Relaxed structures from a DFT study of interstitial Cr in Si2ON2 (Cmc21)

They can include metastable forms and reference structures, such as a clean host or a free molecule. Learned potentials proposed many of the starting structures, and made any amorphous part.

A periodic cell (CrN32O16Si32, charge -3, atomic moments summing to 2.4 μB), relaxed in r2SCAN:
81
Lattice="8.8846 -5.5009 0 -8.8846 -5.5009 0 0 -5.5009 -9.712" pbc="T T T"
Si -2.878 -12.909 -9.7
Si 2.882 -12.909 -9.701
Si -2.82 -7.504 -9.705
Si 2.826 -7.502 -9.706
O 0.001 -15.395 -9.526
O -4.477 -12.668 -9.474
O 4.482 -12.674 -9.469
Cr 0.004 -12.101 -9.212
N -2.507 -14.459 -8.978
N 2.509 -14.456 -8.978
N -6.937 -11.706 -8.966
N -1.951 -11.683 -8.979
N 1.958 -11.678 -8.982
N 6.941 -11.707 -8.966
N -2.415 -8.996 -8.971
N 2.424 -8.995 -8.971
Si -2.823 -9.166 -7.324
Si 2.827 -9.165 -7.323
Si -6.018 -9.063 -7.297
Si 6.022 -9.064 -7.296
Si -1.582 -6.36 -7.297
Si 1.585 -6.359 -7.298
Si -1.207 -11.898 -7.211
Si 1.21 -11.898 -7.211
O -4.432 -9.387 -7.075
O 4.436 -9.384 -7.071
O 0.002 -6.635 -7.041
N -2.473 -7.622 -6.552
N 2.476 -7.621 -6.552
N -2.414 -13.095 -6.542
N 2.42 -13.094 -6.543
N -6.903 -10.355 -6.544
N -1.914 -10.363 -6.529
N 1.918 -10.364 -6.53
N 6.907 -10.356 -6.543
O 0.002 -11.998 -5.971
Si -1.53 -10.221 -4.876
Si 1.536 -10.221 -4.876
Si -2.867 -7.478 -4.888
Si 2.872 -7.478 -4.889
Si -6.042 -7.44 -4.898
Si 6.047 -7.441 -4.897
Si -1.583 -4.706 -4.875
Si 1.588 -4.705 -4.876
O -4.446 -7.158 -4.676
O 4.452 -7.158 -4.677
O 0.003 -4.42 -4.655
O 0.003 -9.786 -4.485
N -2.01 -11.682 -4.074
N 2.015 -11.682 -4.074
N -2.496 -8.969 -4.113
N 2.501 -8.969 -4.112
N -6.406 -8.949 -4.117
N 6.411 -8.95 -4.115
N -1.963 -6.218 -4.124
N 1.969 -6.218 -4.124
Si -2.892 -9.097 -2.446
Si 2.896 -9.097 -2.446
Si -1.575 -6.352 -2.439
Si 1.58 -6.351 -2.44
Si -7.292 -6.338 -2.434
Si 7.296 -6.339 -2.433
Si -2.819 -3.614 -2.432
Si 2.824 -3.613 -2.433
O 0.003 -6.804 -2.258
O 0.002 -12.088 -2.245
O -4.47 -9.423 -2.219
O 4.474 -9.425 -2.217
N -1.98 -10.337 -1.671
N 1.982 -10.336 -1.672
N -6.4 -7.595 -1.68
N -2.523 -7.588 -1.686
N 2.529 -7.586 -1.687
N 6.404 -7.596 -1.679
N -1.878 -4.838 -1.72
N 1.884 -4.838 -1.721
O 0.005 -3.377 -0.296
Si -1.189 -4.581 -0.056
Si 1.199 -4.581 -0.057
Si -7.292 -4.694 -0.008
Si 7.295 -4.696 -0.008

A periodic cell (CrN32O16Si32, charge -1, atomic moments summing to 2.5 μB), relaxed in r2SCAN:
81
Lattice="8.8846 -5.5009 0 -8.8846 -5.5009 0 0 -5.5009 -9.712" pbc="T T T"
O 0.002 -9.815 -9.556
O 0.003 -15.227 -9.498
O -4.475 -12.582 -9.493
O 4.479 -12.58 -9.495
N -1.936 -11.696 -9.054
N 1.939 -11.699 -9.053
N -2.525 -14.429 -8.987
N 2.533 -14.431 -8.987
Cr 0.001 -12.639 -8.988
N -6.982 -11.686 -8.988
N 6.986 -11.684 -8.988
N -2.491 -8.945 -8.987
N 2.496 -8.947 -8.987
Si -5.988 -9.059 -7.297
Si -2.825 -9.136 -7.304
Si 2.83 -9.138 -7.304
Si 5.994 -9.056 -7.298
Si -1.573 -6.331 -7.301
Si 1.577 -6.333 -7.301
Si -1.252 -11.953 -7.142
Si 1.259 -11.957 -7.144
O -4.416 -9.414 -7.062
O 4.422 -9.411 -7.064
O 0.002 -6.628 -7.042
N 1.873 -10.352 -6.572
N -6.915 -10.325 -6.559
N -1.866 -10.348 -6.572
N 6.921 -10.322 -6.559
N -2.477 -7.593 -6.567
N 2.479 -7.595 -6.567
N -2.498 -13.073 -6.538
N 2.505 -13.075 -6.538
O 0.003 -12.064 -5.954
Si -1.527 -10.207 -4.892
Si 1.533 -10.209 -4.893
Si -5.994 -7.419 -4.883
Si -2.844 -7.447 -4.893
Si 2.849 -7.45 -4.893
Si 6 -7.417 -4.883
Si -1.572 -4.668 -4.889
Si 1.579 -4.67 -4.888
O 0.003 -4.349 -4.653
O -4.412 -7.118 -4.636
O 4.417 -7.119 -4.637
O 0.003 -9.798 -4.498
N -2.019 -11.664 -4.089
N 2.023 -11.666 -4.089
N -2.485 -8.953 -4.144
N 2.491 -8.956 -4.144
N -6.38 -8.935 -4.129
N 6.387 -8.933 -4.129
N -1.915 -6.196 -4.138
N 1.919 -6.199 -4.138
Si -2.87 -9.09 -2.479
Si 2.875 -9.092 -2.478
Si -7.301 -6.326 -2.454
Si -1.578 -6.336 -2.458
Si 1.582 -6.338 -2.458
Si 7.305 -6.324 -2.454
Si -2.864 -3.576 -2.464
Si 2.869 -3.579 -2.463
O 0.002 -12.139 -2.232
O -4.443 -9.413 -2.217
O 4.448 -9.413 -2.218
O 0.002 -6.68 -2.132
N -1.943 -10.315 -1.688
N 1.949 -10.318 -1.688
N -6.401 -7.58 -1.691
N -2.52 -7.577 -1.719
N 2.522 -7.579 -1.719
N 6.404 -7.578 -1.692
N -1.933 -4.814 -1.732
N 1.938 -4.816 -1.732
Si -2.903 -7.404 -0.036
Si 2.907 -7.406 -0.036
Si -7.296 -4.658 -0.021
Si -1.578 -4.68 -0.046
Si 1.583 -4.682 -0.046
Si 7.302 -4.656 -0.022
Si -2.839 -1.93 -0.02
Si 2.843 -1.933 -0.02

A periodic cell (CrN32O16Si32, charge -1, atomic moments summing to 3.9 μB), relaxed in r2SCAN:
81
Lattice="8.8846 -5.5009 0 -8.8846 -5.5009 0 0 -5.5009 -9.712" pbc="T T T"
O 0.003 -15.247 -9.506
O -4.471 -12.583 -9.484
O 4.476 -12.581 -9.485
O 0.003 -9.814 -9.532
Cr 0.002 -13 -9.109
N -2.529 -14.441 -8.989
N 2.535 -14.441 -8.989
N -6.979 -11.693 -8.987
N -1.916 -11.704 -9.01
N 1.921 -11.704 -9.01
N 6.984 -11.692 -8.987
N -2.498 -8.951 -8.983
N 2.503 -8.951 -8.983
Si -2.838 -9.126 -7.301
Si 2.842 -9.126 -7.3
Si -6.009 -9.049 -7.295
Si 6.014 -9.049 -7.295
Si -1.572 -6.333 -7.301
Si 1.576 -6.334 -7.301
Si -1.205 -11.909 -7.166
Si 1.209 -11.91 -7.166
O -4.432 -9.381 -7.047
O 4.437 -9.379 -7.049
O 0.002 -6.633 -7.044
N -2.426 -13.071 -6.551
N 2.431 -13.071 -6.552
N -6.92 -10.325 -6.56
N -1.87 -10.331 -6.572
N 1.876 -10.333 -6.571
N 6.925 -10.325 -6.56
N -2.482 -7.586 -6.567
N 2.485 -7.586 -6.567
O 0.002 -11.986 -5.916
Si -1.52 -10.191 -4.891
Si 1.525 -10.191 -4.891
Si -6.033 -7.413 -4.898
Si -2.869 -7.444 -4.898
Si 2.874 -7.445 -4.898
Si 6.038 -7.413 -4.898
Si -1.576 -4.675 -4.888
Si 1.582 -4.676 -4.888
O -4.443 -7.127 -4.679
O 4.449 -7.128 -4.68
O 0.003 -4.384 -4.647
O 0.003 -9.751 -4.49
N -2.01 -11.651 -4.09
N 2.014 -11.652 -4.09
N -6.401 -8.926 -4.125
N -2.495 -8.944 -4.14
N 2.5 -8.945 -4.14
N 6.408 -8.926 -4.125
N -1.957 -6.188 -4.135
N 1.962 -6.189 -4.135
Si -2.876 -9.083 -2.474
Si 2.88 -9.083 -2.474
Si -7.301 -6.321 -2.456
Si -1.583 -6.335 -2.464
Si 1.587 -6.335 -2.464
Si 7.305 -6.321 -2.455
Si -2.855 -3.577 -2.459
Si 2.859 -3.577 -2.459
O 0.002 -12.127 -2.224
O -4.45 -9.406 -2.219
O 4.455 -9.406 -2.219
O 0.002 -6.678 -2.211
N -1.951 -10.314 -1.689
N 1.956 -10.315 -1.689
N -6.403 -7.577 -1.689
N -2.515 -7.573 -1.704
N 2.519 -7.573 -1.704
N 6.407 -7.577 -1.69
N -1.934 -4.822 -1.713
N 1.938 -4.822 -1.713
Si -2.896 -7.4 -0.017
Si 2.901 -7.4 -0.017
Si -7.282 -4.672 -0.025
Si -1.571 -4.691 -0.025
Si 1.576 -4.692 -0.025
Si 7.287 -4.672 -0.026
Si -2.843 -1.938 -0.019
Si 2.848 -1.939 -0.019

A periodic cell (CrN32O16Si32, charge +1, atomic moments summing to 4 μB), relaxed in r2SCAN:
81
Lattice="8.8846 -5.5009 0 -8.8846 -5.5009 0 0 -5.5009 -9.712" pbc="T T T"
Cr -0.01 -13.023 -9.654
O -0.01 -15.253 -9.491
O -4.461 -12.567 -9.456
O 4.441 -12.566 -9.456
O -0.01 -9.819 -9.46
N -2.524 -14.439 -8.961
N 2.505 -14.439 -8.962
N -6.981 -11.689 -8.967
N -1.882 -11.723 -8.984
N 1.861 -11.724 -8.984
N 6.961 -11.689 -8.967
N -2.524 -8.942 -8.965
N 2.505 -8.942 -8.965
Si -1.591 -11.829 -7.264
Si 1.571 -11.829 -7.264
Si -6.017 -9.084 -7.28
Si -2.883 -9.073 -7.285
Si 2.863 -9.073 -7.286
Si 5.997 -9.084 -7.279
Si -1.577 -6.327 -7.283
Si 1.557 -6.328 -7.283
O -0.01 -12.156 -7.025
O -4.449 -9.414 -7.037
O 4.429 -9.414 -7.037
O -0.01 -6.656 -7.028
N -2.524 -13.067 -6.537
N 2.504 -13.067 -6.536
N -6.958 -10.314 -6.538
N -1.954 -10.315 -6.54
N 1.934 -10.315 -6.54
N 6.938 -10.314 -6.537
N -2.513 -7.563 -6.539
N 2.494 -7.563 -6.539
Si -1.581 -10.171 -4.862
Si 1.562 -10.172 -4.863
Si -6.014 -7.418 -4.857
Si -2.877 -7.42 -4.864
Si 2.858 -7.42 -4.864
Si 5.994 -7.418 -4.857
Si -1.578 -4.662 -4.863
Si 1.558 -4.662 -4.863
O -0.009 -9.843 -4.618
O -4.444 -7.087 -4.606
O 4.425 -7.087 -4.605
O -0.01 -4.331 -4.608
N -1.955 -11.682 -4.111
N 1.935 -11.683 -4.111
N -6.39 -8.932 -4.11
N -2.508 -8.931 -4.111
N 2.489 -8.931 -4.112
N 6.37 -8.931 -4.109
N -1.935 -6.183 -4.114
N 1.915 -6.184 -4.113
Si -2.889 -9.086 -2.446
Si 2.868 -9.085 -2.446
Si -7.323 -6.331 -2.44
Si -1.599 -6.321 -2.443
Si 1.579 -6.322 -2.444
Si 7.303 -6.331 -2.44
Si -2.881 -3.574 -2.437
Si 2.861 -3.574 -2.438
O -0.01 -12.147 -2.182
O -4.456 -9.409 -2.178
O 4.436 -9.408 -2.178
O -0.01 -6.678 -2.128
N -1.955 -10.319 -1.683
N 1.936 -10.319 -1.684
N -6.397 -7.568 -1.677
N -2.52 -7.568 -1.687
N 2.5 -7.568 -1.686
N 6.377 -7.568 -1.677
N -1.948 -4.816 -1.68
N 1.929 -4.816 -1.681
Si -2.908 -7.431 -0.014
Si 2.888 -7.43 -0.014
Si -7.3 -4.679 -0.015
Si -1.578 -4.655 -0.012
Si 1.559 -4.656 -0.012
Si 7.28 -4.679 -0.014
Si -2.872 -1.92 -0.006
Si 2.852 -1.921 -0.005

A periodic cell (CrN32O16Si32, charge +3, atomic moments summing to 2.6 μB), relaxed in r2SCAN:
81
Lattice="8.8846 -5.5009 0 -8.8846 -5.5009 0 0 -5.5009 -9.712" pbc="T T T"
O 4.46 -12.6 -9.482
O 0.025 -15.365 -9.44
O 0.012 -9.86 -9.441
O -4.423 -12.59 -9.164
N -2.465 -14.459 -8.985
N 2.54 -14.459 -8.98
N -6.947 -11.689 -8.97
N -1.898 -11.688 -8.971
N 1.977 -11.705 -8.974
N 6.941 -11.704 -8.974
N -2.504 -8.957 -8.98
N 2.504 -8.958 -8.985
Si 1.692 -11.892 -7.303
Si -1.402 -11.779 -7.332
Si -5.981 -9.149 -7.315
Si -2.868 -9.148 -7.315
Si 2.793 -9.095 -7.333
Si 6.13 -9.094 -7.333
Si -1.656 -6.391 -7.303
Si 1.439 -6.28 -7.333
O -4.425 -9.771 -7.102
O 4.462 -8.889 -7.066
Cr 4.462 -6.898 -7.053
O 0.113 -12.195 -7.008
O -0.077 -6.695 -7.013
N -2.452 -13.005 -6.601
N -6.245 -7.621 -6.552
N -2.605 -7.62 -6.552
N 2.49 -7.504 -6.601
N 2.075 -10.372 -6.523
N 6.846 -10.371 -6.523
N -6.979 -10.33 -6.544
N -1.87 -10.328 -6.544
O 4.461 -7.005 -5.059
Si -1.501 -10.162 -4.86
Si 1.644 -10.214 -4.85
Si 2.798 -7.417 -4.853
Si 6.124 -7.416 -4.852
Si -1.608 -4.713 -4.85
Si 1.537 -4.662 -4.86
Si -5.975 -7.468 -4.849
Si -2.874 -7.467 -4.849
O 0.077 -9.851 -4.658
O -0.041 -4.351 -4.656
O -4.425 -7.15 -4.535
N -1.895 -11.685 -4.105
N 1.984 -11.717 -4.114
N -6.396 -8.961 -4.101
N -2.452 -8.96 -4.1
N 2.577 -8.936 -4.134
N 6.344 -8.935 -4.134
N -1.949 -6.214 -4.114
N 1.932 -6.186 -4.105
Si -2.861 -9.119 -2.433
Si 2.895 -9.09 -2.43
Si -7.266 -6.356 -2.438
Si -1.583 -6.355 -2.438
Si 1.548 -6.352 -2.42
Si 7.372 -6.352 -2.419
Si -2.86 -3.588 -2.43
Si 2.897 -3.62 -2.433
O -4.424 -9.493 -2.205
O 4.46 -9.417 -2.179
O -8.832 -6.709 -2.183
O -0.017 -6.708 -2.184
N -1.889 -10.333 -1.69
N 1.954 -10.33 -1.704
N -6.284 -7.573 -1.674
N -2.565 -7.572 -1.674
N 2.512 -7.58 -1.697
N 6.408 -7.579 -1.697
N -1.918 -4.828 -1.704
N 1.926 -4.833 -1.689
Si -2.821 -7.434 -0.001
Si 2.9 -7.441 -0.027
Si -7.297 -4.665 -0.038
Si -1.55 -4.663 -0.038
Si 1.566 -4.711 -0.025
Si 7.356 -4.712 -0.025
Si -2.866 -1.939 -0.027
Si 2.859 -1.934 -0.002

A periodic cell (CrN32O16Si32, charge +3, atomic moments summing to 2.7 μB), relaxed in r2SCAN:
81
Lattice="8.8846 -5.5009 0 -8.8846 -5.5009 0 0 -5.5009 -9.712" pbc="T T T"
Si 2.892 -12.87 -9.69
Si 7.323 -10.23 -9.701
Si -7.314 -10.127 -9.702
Si 1.507 -10.129 -9.672
Si -2.878 -7.471 -9.704
Si 2.878 -7.384 -9.692
O -0.007 -15.326 -9.46
O -4.426 -12.611 -9.482
O 4.46 -12.547 -9.446
O -0.065 -9.824 -9.433
N -2.542 -14.513 -8.98
N -1.912 -11.765 -8.987
N -6.933 -11.643 -8.957
N 1.929 -11.643 -8.956
N -2.621 -9.027 -8.958
N 2.464 -8.891 -8.958
N -1.891 -6.261 -8.971
N 2.538 -14.403 -8.944
Si -1.557 -11.909 -7.317
Si 1.554 -11.789 -7.289
Si -2.902 -9.156 -7.274
Si 2.857 -9.061 -7.291
Si 5.99 -9.147 -7.302
Si -6.035 -9.046 -7.271
Si -1.567 -6.393 -7.294
Si 1.552 -6.318 -7.302
O 0.009 -12.18 -7.012
O 4.414 -9.412 -7.022
O 0.005 -6.682 -6.991
O -4.489 -9.492 -6.763
N -2.471 -13.147 -6.548
N 2.514 -13.022 -6.541
N -1.974 -10.409 -6.542
N 6.906 -10.393 -6.538
N -6.998 -10.282 -6.535
N 1.9 -10.272 -6.525
N -2.512 -7.642 -6.547
N 2.523 -7.523 -6.535
Si -1.537 -10.259 -4.898
Si 1.547 -10.102 -4.857
Si -2.908 -7.457 -4.899
Si 6.093 -7.483 -4.885
Si 2.92 -7.405 -4.892
Si -6.025 -7.305 -4.89
Si -1.645 -4.747 -4.87
Si 1.464 -4.622 -4.903
O 4.514 -6.88 -4.664
O -0.035 -9.758 -4.58
O -4.455 -7.106 -4.588
O -0.066 -4.397 -4.541
Cr -4.701 -10.247 -4.381
N -2.724 -9.119 -4.193
N -6.332 -8.924 -4.155
N -1.882 -11.751 -4.101
N 1.921 -11.626 -4.097
N 6.316 -8.996 -4.116
N 2.507 -8.857 -4.097
N -1.956 -6.278 -4.123
N 2.221 -5.994 -4.08
O -4.518 -9.606 -2.483
Si -1.565 -6.386 -2.454
Si -2.847 -9.158 -2.427
Si 2.877 -9.036 -2.406
O 0.043 -6.681 -2.355
Si 7.341 -6.409 -2.408
Si -7.308 -6.263 -2.412
Si 1.611 -6.287 -2.404
Si -2.883 -3.638 -2.421
Si 2.757 -3.523 -2.382
O 0.033 -12.18 -2.15
O 4.426 -9.425 -2.174
N -1.966 -10.391 -1.676
N 1.919 -10.257 -1.671
N -2.507 -7.654 -1.709
N 6.401 -7.638 -1.668
N -6.333 -7.511 -1.685
N 2.544 -7.508 -1.664
N -1.956 -4.894 -1.687
N 1.864 -4.756 -1.653
Si -2.867 -7.487 -0.007
Si -1.616 -4.727 -0.002

A periodic cell (CrN32O16Si32, charge +3, atomic moments summing to 2.7 μB), relaxed in r2SCAN:
81
Lattice="8.8846 -5.5009 0 -8.8846 -5.5009 0 0 -5.5009 -9.712" pbc="T T T"
Si -2.869 -12.855 -9.696
Si 2.89 -12.922 -9.693
Si -7.305 -10.168 -9.705
Si 1.583 -10.191 -9.693
Si 7.342 -10.114 -9.706
Si 2.888 -7.442 -9.686
O 0.031 -15.319 -9.402
O 4.45 -12.588 -9.422
O 0.033 -9.818 -9.42
O -4.448 -12.518 -9.241
N -2.484 -14.368 -8.959
N -1.935 -11.607 -8.958
N -2.451 -8.87 -8.959
N 2.541 -14.457 -8.934
N -6.944 -11.698 -8.933
N 1.942 -11.704 -8.927
N 6.945 -11.62 -8.95
N 2.528 -8.953 -8.938
Si 1.575 -11.875 -7.262
Si -1.512 -11.756 -7.311
Si 2.891 -9.171 -7.292
Si -5.946 -9.068 -7.295
Si -2.759 -9.022 -7.295
Si 6.001 -9.035 -7.31
Si 1.496 -6.369 -7.309
Si -1.616 -6.252 -7.279
O -4.352 -9.614 -7.061
O -0.001 -12.233 -6.991
O 4.456 -9.404 -7.003
O -0.033 -6.592 -6.949
Cr -4.715 -11.665 -6.712
N -2.684 -12.89 -6.592
N -6.62 -10.498 -6.474
N -1.865 -10.263 -6.512
N 1.939 -10.349 -6.502
N 6.95 -10.225 -6.536
N -6.35 -7.621 -6.499
N -2.531 -7.512 -6.527
N 2.588 -7.549 -6.546
O 4.4 -6.888 -4.863
Si -1.542 -4.62 -4.869
Si 1.6 -10.221 -4.816
Si -1.519 -10.1 -4.819
Si 2.788 -7.471 -4.774
Si -5.979 -7.448 -4.808
Si -2.852 -7.367 -4.832
Si 6.073 -7.352 -4.836
Si 1.634 -4.698 -4.801
O 0.066 -4.314 -4.769
O 0.054 -9.809 -4.552
O -4.425 -7.071 -4.586
N 1.949 -11.727 -4.077
N -1.925 -11.621 -4.087
N -6.321 -8.975 -4.068
N 2.576 -8.98 -4.081
N -2.471 -8.876 -4.085
N 6.398 -8.859 -4.117
N 1.902 -6.227 -4.055
N -1.916 -6.117 -4.101
Si 2.907 -9.108 -2.378
Si -2.852 -9.036 -2.406
Si -7.288 -6.36 -2.397
Si 1.543 -6.36 -2.361
Si -1.578 -6.282 -2.416
Si 7.351 -6.278 -2.398
Si 2.916 -3.615 -2.382
Si -2.839 -3.521 -2.414
O 0.023 -12.17 -2.151
O 4.485 -9.391 -2.168
O -4.402 -9.448 -2.147
O -0.026 -6.675 -2.131
N -1.871 -10.249 -1.67
N -2.573 -7.487 -1.665
N 6.374 -7.499 -1.677
N -1.884 -4.746 -1.687
N 1.976 -10.347 -1.647
N -6.326 -7.585 -1.642
N 2.503 -7.596 -1.647
N 1.955 -4.844 -1.649
Si -1.53 -4.604 -0.017
Si -2.861 -1.861 0.001

A periodic cell (CrN32O16Si32, charge +2, atomic moments summing to 3.4 μB), relaxed in r2SCAN:
81
Lattice="8.8846 -5.5009 0 -8.8846 -5.5009 0 0 -5.5009 -9.712" pbc="T T T"
Si 2.911 -12.973 -9.709
Si -7.294 -10.196 -9.702
Si 1.641 -10.243 -9.654
Si -1.554 -10.142 -9.69
Si 2.835 -7.466 -9.706
Si -2.849 -7.377 -9.705
O -4.482 -12.588 -9.627
O 0.034 -15.317 -9.476
O 4.463 -12.584 -9.459
O 0.056 -9.831 -9.492
N 2.557 -14.484 -8.967
N -2.488 -14.386 -8.979
N -6.972 -11.731 -8.968
N 1.96 -11.749 -8.958
N -1.971 -11.638 -8.976
N 6.971 -11.64 -8.969
N 2.557 -8.986 -8.955
N -2.459 -8.89 -8.968
Si 1.583 -11.87 -7.276
Si -1.566 -11.796 -7.298
Si -5.982 -9.115 -7.286
Si 2.922 -9.116 -7.27
Si -2.848 -9.041 -7.286
Si 6.05 -9.047 -7.296
Si 1.579 -6.368 -7.281
Si -1.543 -6.296 -7.291
O 0.001 -12.158 -7.074
O -4.408 -9.41 -7.033
O 4.493 -9.428 -7.028
O 0.011 -6.681 -7.02
N -2.507 -13.024 -6.552
N -1.893 -10.271 -6.552
N 2.506 -13.109 -6.531
N -6.927 -10.351 -6.539
N 1.976 -10.354 -6.54
N 7.026 -10.262 -6.549
N 2.526 -7.601 -6.539
N -2.504 -7.517 -6.547
Si 1.602 -10.182 -4.873
Si -1.539 -10.124 -4.879
Si -5.975 -7.438 -4.877
Si -2.847 -7.373 -4.872
Si 2.9 -7.447 -4.869
Si 6.023 -7.378 -4.883
Si 1.611 -4.701 -4.872
Si -1.53 -4.624 -4.874
O 0.039 -9.852 -4.596
O -4.423 -7.079 -4.593
O 4.456 -7.09 -4.593
O 0.052 -4.306 -4.51
N 1.96 -11.71 -4.117
N -1.956 -11.626 -4.123
N -6.322 -8.968 -4.115
N 2.548 -8.962 -4.108
N -2.455 -8.879 -4.116
N 6.441 -8.875 -4.114
N 1.962 -6.21 -4.111
N -1.919 -6.126 -4.117
Si 1.596 -6.402 -2.451
Si -7.309 -6.298 -2.473
Si -1.518 -6.293 -2.46
Si 7.253 -6.257 -2.459
Si 2.96 -3.631 -2.469
Si -2.851 -3.528 -2.458
Si 2.924 -9.111 -2.44
Si -2.805 -9.008 -2.447
O -0.031 -12.243 -2.232
O 0.029 -6.688 -2.187
O -4.386 -3.96 -2.17
O -4.381 -9.361 -2.134
Cr 0.327 -3.277 -1.946
N 1.973 -10.353 -1.676
N -1.884 -10.255 -1.689
N -6.615 -7.708 -1.672
N 2.553 -7.595 -1.681
N -2.482 -7.486 -1.698
N 6.389 -7.523 -1.682
N 1.884 -4.809 -1.702
N -1.725 -4.677 -1.73
Si -2.881 -7.386 -0.029
Si 7.341 -4.623 0

A periodic cell (CrN32O16Si32, atomic moments summing to 3.4 μB), relaxed in r2SCAN:
81
Lattice="8.8846 -5.5009 0 -8.8846 -5.5009 0 0 -5.5009 -9.712" pbc="T T T"
Si -2.886 -12.93 -9.711
Si 2.88 -12.931 -9.711
Si -7.301 -10.185 -9.67
Si 7.296 -10.184 -9.673
O -4.453 -12.603 -9.464
O 4.445 -12.601 -9.456
O -0.003 -15.362 -9.41
O -0.003 -9.875 -9.424
N -1.956 -11.691 -8.966
N 1.946 -11.694 -8.967
N -2.5 -8.932 -8.976
N 2.494 -8.932 -8.976
N -2.512 -14.439 -8.949
N 2.506 -14.439 -8.948
N -6.941 -11.698 -8.948
N 6.934 -11.696 -8.949
Si -1.58 -11.846 -7.294
Si 1.568 -11.846 -7.295
Si -6.012 -9.086 -7.274
Si -2.874 -9.082 -7.303
Si 2.866 -9.084 -7.303
Si 6.005 -9.088 -7.274
Si -1.579 -6.344 -7.277
Si 1.572 -6.344 -7.276
O -0.006 -12.169 -7.057
O -4.44 -9.416 -7.042
O 4.433 -9.42 -7.043
O -0.004 -6.664 -7.034
N 1.939 -10.329 -6.551
N -2.502 -13.081 -6.528
N 2.492 -13.08 -6.529
N -6.935 -10.334 -6.527
N -1.95 -10.328 -6.55
N 6.93 -10.334 -6.526
N -2.506 -7.584 -6.523
N 2.499 -7.585 -6.526
Si -1.592 -10.188 -4.88
Si 1.579 -10.188 -4.881
Si -2.898 -7.437 -4.855
Si 2.889 -7.44 -4.856
Si -1.578 -4.691 -4.854
Si 1.575 -4.692 -4.853
Si -6.046 -7.428 -4.847
Si 6.037 -7.43 -4.847
O -0.005 -9.724 -4.663
O -4.467 -7.1 -4.605
O 4.459 -7.108 -4.604
O -0.001 -4.395 -4.615
N -1.878 -11.704 -4.125
N 1.864 -11.706 -4.129
N -2.529 -8.961 -4.098
N 2.518 -8.961 -4.098
N -6.396 -8.947 -4.103
N 6.396 -8.945 -4.101
N -1.96 -6.204 -4.101
N 1.954 -6.206 -4.102
Cr 0.001 -9.566 -2.452
Si -7.561 -6.381 -2.464
Si 7.538 -6.386 -2.459
Si -2.915 -9.104 -2.418
Si 2.907 -9.107 -2.419
Si -1.584 -6.342 -2.431
Si 1.58 -6.342 -2.432
Si -2.843 -3.558 -2.421
Si 2.832 -3.554 -2.42
O -4.478 -9.432 -2.154
O 4.469 -9.443 -2.162
O -0.003 -6.76 -2.215
O -0.011 -1.838 -2.139
N -1.897 -10.312 -1.663
N 1.895 -10.31 -1.658
N -2.516 -7.585 -1.676
N 2.513 -7.584 -1.677
N -6.379 -7.521 -1.706
N 6.359 -7.523 -1.705
N -1.91 -4.822 -1.68
N 1.904 -4.823 -1.681
Si -1.57 -4.677 -0.001
Si 1.563 -4.678 0
Si -2.87 -1.918 -0.035
Si 2.86 -1.919 -0.038

A periodic cell (CrN32O16Si32, charge -2, atomic moments summing to 1.9 μB), relaxed in r2SCAN:
81
Lattice="8.8846 -5.5009 0 -8.8846 -5.5009 0 0 -5.5009 -9.712" pbc="T T T"
O -0.005 -15.403 -9.502
O -4.442 -12.644 -9.533
O 4.428 -12.638 -9.536
O -0.01 -9.806 -9.368
N -2.484 -14.449 -8.963
N 2.475 -14.441 -8.975
N -6.944 -11.715 -8.974
N 6.935 -11.719 -8.962
N -2.511 -8.96 -8.963
N 2.497 -8.96 -8.974
N -2.011 -11.68 -8.933
N 1.991 -11.677 -8.942
Si -1.597 -11.841 -7.288
Si 1.576 -11.833 -7.296
Si -6.064 -9.099 -7.291
Si -2.902 -9.099 -7.298
Si 2.893 -9.1 -7.307
Si 6.055 -9.115 -7.279
Si -1.585 -6.35 -7.277
Si 1.586 -6.344 -7.289
O -0.009 -12.105 -7.084
O -4.479 -9.419 -7.065
O 4.466 -9.439 -7.066
O 0.002 -6.763 -6.983
N -7.001 -10.33 -6.566
N 2.541 -7.581 -6.551
N -2.488 -13.098 -6.527
N 2.474 -13.085 -6.536
N -1.984 -10.336 -6.525
N 1.956 -10.325 -6.534
N 6.996 -10.341 -6.547
N -2.53 -7.59 -6.532
O 0.011 -3.468 -5.067
Si -1.601 -10.191 -4.861
Si 1.57 -10.181 -4.869
Si -6.066 -7.479 -4.852
Si 2.896 -7.411 -4.858
Si -1.239 -4.596 -4.881
Si 1.269 -4.588 -4.894
Si 6.063 -7.496 -4.843
Si -2.905 -7.421 -4.844
O -0.016 -9.811 -4.652
O 4.482 -7.166 -4.591
O -4.488 -7.127 -4.61
Cr 0.001 -6.655 -4.441
N 1.935 -6.183 -4.15
N -1.929 -11.706 -4.107
N 1.912 -11.697 -4.117
N -6.434 -8.985 -4.114
N -2.53 -8.959 -4.113
N 6.454 -8.997 -4.104
N 2.487 -8.939 -4.123
N -1.935 -6.217 -4.11
Si -2.844 -3.642 -2.455
Si 2.826 -3.642 -2.458
Si -2.881 -9.067 -2.428
Si 2.853 -9.054 -2.442
Si -1.268 -6.364 -2.369
Si 1.221 -6.368 -2.38
Si 7.3 -6.353 -2.43
Si -7.313 -6.346 -2.439
O -0.005 -12.131 -2.168
O -4.462 -9.388 -2.186
O 4.436 -9.375 -2.217
N -1.985 -10.35 -1.678
N 1.967 -10.342 -1.687
N -6.414 -7.604 -1.697
N -2.43 -7.587 -1.693
N 2.409 -7.573 -1.704
N 6.401 -7.609 -1.688
N -1.928 -4.847 -1.674
N 1.889 -4.844 -1.688
O -0.021 -6.554 -1.213
Si -2.847 -7.439 -0.038
Si 2.833 -7.43 -0.05
Si -7.309 -4.693 -0.018
Si -1.555 -4.707 -0.012
Si 1.534 -4.704 -0.021
Si 7.298 -4.699 -0.011
Si -2.877 -1.963 -0.023
Si 2.864 -1.962 -0.032
